Relaxed structures: PI5

Hydrostatic pressure was applied to PI5. The atoms and the lattice relaxed at each pressure.

PI5 (P4/nmm), relaxed in rev-vdW-DF2 (Quantum ESPRESSO):
{"group": "P4/nmm", "origin": 2, "cell": {"a": 8.391, "c": 6.646}, "sites": [["I", "2c", 0.25, 0.25, 0.2208], ["I", "8i", 0.0632, 0.75, 0.2533], ["P", "2c", 0.25, 0.25, 0.8497]]}

PI5 (P4/nmm), relaxed in BEEF-vdW (VASP) (doubtful: it relaxed to a cell whose proportions differ from the given one's by over 8%):
{"group": "P4/nmm", "origin": 2, "cell": {"a": 8.519, "c": 7.743}, "sites": [["I", "2c", 0.25, 0.25, 0.1395], ["I", "8i", 0.064, 0.75, 0.2548], ["P", "2c", 0.25, 0.25, 0.8233]]}

PI5 (P4/nmm), at 2 GPa, relaxed in r2SCAN+D3(BJ) (VASP):
{"group": "P4/nmm", "origin": 2, "cell": {"a": 8.192, "c": 6.362}, "sites": [["I", "2c", 0.25, 0.25, 0.2322], ["I", "8i", 0.0623, 0.75, 0.2535], ["P", "2c", 0.25, 0.25, 0.8516]]}

PI5 (P4/nmm), at 2 GPa, relaxed in rev-vdW-DF2 (Quantum ESPRESSO):
{"group": "P4/nmm", "origin": 2, "cell": {"a": 8.241, "c": 6.253}, "sites": [["I", "2c", 0.25, 0.25, 0.252], ["I", "8i", 0.0629, 0.75, 0.2539], ["P", "2c", 0.25, 0.25, 0.8587]]}

PI5 (P4/nmm), at 2 GPa, relaxed in BEEF-vdW (VASP):
{"group": "P4/nmm", "origin": 2, "cell": {"a": 8.342, "c": 6.536}, "sites": [["I", "2c", 0.25, 0.25, 0.2252], ["I", "8i", 0.0618, 0.75, 0.2535], ["P", "2c", 0.25, 0.25, 0.851]]}

PI5 (P4/nmm), at 4 GPa, relaxed in r2SCAN+D3(BJ) (VASP):
{"group": "P4/nmm", "origin": 2, "cell": {"a": 8.08, "c": 6.151}, "sites": [["I", "2c", 0.25, 0.25, 0.2491], ["I", "8i", 0.0624, 0.75, 0.2537], ["P", "2c", 0.25, 0.25, 0.8569]]}

PI5 (P4/nmm), at 4 GPa, relaxed in rev-vdW-DF2 (Quantum ESPRESSO):
{"group": "P4/nmm", "origin": 2, "cell": {"a": 8.125, "c": 6.067}, "sites": [["I", "2c", 0.25, 0.25, 0.2658], ["I", "8i", 0.0632, 0.75, 0.2539], ["P", "2c", 0.25, 0.25, 0.8624]]}

PI5 (P4/nmm), at 4 GPa, relaxed in BEEF-vdW (VASP):
{"group": "P4/nmm", "origin": 2, "cell": {"a": 8.197, "c": 6.244}, "sites": [["I", "2c", 0.25, 0.25, 0.2493], ["I", "8i", 0.062, 0.75, 0.2537], ["P", "2c", 0.25, 0.25, 0.8588]]}

PI5 (P4/nmm), at 8 GPa, relaxed in r2SCAN+D3(BJ) (VASP):
{"group": "P4/nmm", "origin": 2, "cell": {"a": 7.906, "c": 5.914}, "sites": [["I", "2c", 0.25, 0.25, 0.2668], ["I", "8i", 0.0629, 0.75, 0.2537], ["P", "2c", 0.25, 0.25, 0.8626]]}

PI5 (P4/nmm), at 8 GPa, relaxed in rev-vdW-DF2 (Quantum ESPRESSO):
{"group": "P4/nmm", "origin": 2, "cell": {"a": 7.949, "c": 5.845}, "sites": [["I", "2c", 0.25, 0.25, 0.2803], ["I", "8i", 0.0637, 0.75, 0.2539], ["P", "2c", 0.25, 0.25, 0.866]]}

PI5 (P4/nmm), at 8 GPa, relaxed in BEEF-vdW (VASP):
{"group": "P4/nmm", "origin": 2, "cell": {"a": 7.986, "c": 5.978}, "sites": [["I", "2c", 0.25, 0.25, 0.2691], ["I", "8i", 0.0627, 0.75, 0.2537], ["P", "2c", 0.25, 0.25, 0.8654]]}
